Computed properties of AlGa6N7 (R3m)

AlGa6N7 was built from InGa6N7 (R3m; itself made from GaN by substitution) by replacing In by Al.

How was it computed?
We optimised the atoms and lattice with plane-wave r2SCAN in VASP, keeping the symmetry. For comparison we relaxed it with PBEsol (VASP) and the machine-learned potential PET-MAD-S 1.6.

Computing times, on virtual CPUs of a shared Intel Xeon server
Method | k-points | One run
r2SCAN (VASP) | 9×9×9 | 4.3 min on 6 CPUs
PBEsol (VASP) | 9×9×9 | 3.1 min on 4 CPUs
r2SCAN+rVV10 (VASP) | 9×9×9 | 17 min on 4 CPUs
PET-MAD-S 1.6 | n/a | under 1 s on 1 CPU
One run is the wall time to compute the 14-atom cell from scratch, at fixed geometry with those k-points, plus any analysis of its bands, orbitals and charges, which differs between methods.

Where are the atoms?
The crystal is trigonal (R3m). Its primitive cell in extended XYZ format, in Å:
14
Lattice="0 0 3.1724 2.7474 0 1.5862 0.9158 18.1364 -1.5862" pbc="T T T"
N 0.916 0.582 1.586
N 1.832 3.209 3.172
N 2.747 5.815 1.586
N 0.916 8.422 1.586
N 1.832 11.029 0
N 2.747 13.635 1.586
N 0.916 16.253 1.586
Ga 0.916 2.546 1.586
Ga 1.832 5.16 3.172
Ga 2.747 7.765 1.586
Ga 0.916 10.374 1.586
Ga 1.832 12.98 0
Ga 2.747 15.584 1.586
Al 0.916 18.136 1.586

What is known of its stability?
At 0 K, PET-MAD-S 1.6 finds no imaginary vibration in a supercell of 56 atoms.

What does the calculation predict?
Property | r2SCAN | PBEsol | PET-MAD-S 1.6
Band gap (eV) | 2.35 | 1.92 | n/a
Formation energy (eV/atom) | −0.812 | −0.744 | −0.810
Volume per atom (Å³) | 11.29 | 11.24 | 11.24
Bulk modulus (GPa) | n/a | n/a | 192

In r2SCAN the gap is direct; the valence edge is mainly N p; the conduction edge is mainly N s and Ga s. The tight-binding model GFN1-xTB disagrees on the volume per atom, giving 12.83 Å³.